Computed properties of Cu2GeS3 (Cmc21)

The starting structure is a calculated one from the Open Quantum Materials Database.

How was it computed?
Structure relaxed by r2SCAN in our DFT code. Also run on that structure: the hybrid HSE06 (VASP).

Computing times, on virtual CPUs of a shared AMD EPYC server
Method | k-points | One run
r2SCAN (our DFT code) | 4×4×4 | 71 s on 1 CPU
mBJ (VASP) | 4×4×4 | not given
MGGAC (VASP) | 4×4×4 | not given
HSE06 (VASP) | 3×3×2 | not given
DD-RSH-CAM (our DFT code) | 3×3×2 | 2.1 min on 1 CPU
One run is the wall time to compute the 12-atom cell from scratch, at fixed geometry with those k-points, plus any analysis of its bands, orbitals and charges, which differs between methods. One run of DD-RSH-CAM (our DFT code) leaves out the run for its permittivity.

The formation energy's elemental references include the S8 molecule. For the thermal conductivity, force constants were fitted to randomly displaced supercells, with k-meshes of their own, for the phonons' Boltzmann equation with three-phonon, four-phonon and isotope scattering. The crystal is perfect, ordered and at its 0 K volume, and conduction and scattering by electrons are left out. With r2SCAN or PBEsol, half of about 90 measured crystals came within a fifth and nine in ten within a factor of 2, not counting the softest and most anharmonic, for which no value is given. A learned potential lacks long-range dipole forces, and is typically 10 to 25% from DFT.

What does the calculation predict?
Band gap (eV): r2SCAN gives 0.70, HSE06 gives 1.56
Formation energy (eV/atom): r2SCAN gives −0.422
Volume per atom (Å³): r2SCAN gives 18.29
Mean lattice thermal conductivity at 300 K (W/(m K)): r2SCAN gives 7.17

In r2SCAN the valence edge is mainly S p and Cu d. PBEsol in our DFT code disagrees on the mean lattice thermal conductivity at 300 K, giving 9.83 W/(m K). The machine-learned potential PET-OMat-S disagrees on the mean lattice thermal conductivity at 300 K, giving 4.72 W/(m K).

What has been measured?
A sample of this composition has been made, with a cell that fits Cc (quoted by Chen et al., 2017).

What is known of its stability?
At 0 K, r2SCAN finds no imaginary vibration at the zone centre.

Where are the atoms?
The crystal is orthorhombic (Cmc21). Its primitive cell in POSCAR format:
Cu2GeS3
1.0
5.5454 -3.2186 0
5.5454 3.2186 0
0 0 6.1485
S Cu Ge
6 4 2
Direct
0.6669 0.3331 0.8575
0.3331 0.6669 0.3575
0.9977 0.336 0.3699
0.0023 0.664 0.8699
0.664 0.0023 0.3699
0.336 0.9977 0.8699
0.9993 0.3294 0.9996
0.0007 0.6706 0.4996
0.6706 0.0007 0.9996
0.3294 0.9993 0.4996
0.6741 0.3259 0.4756
0.3259 0.6741 0.9756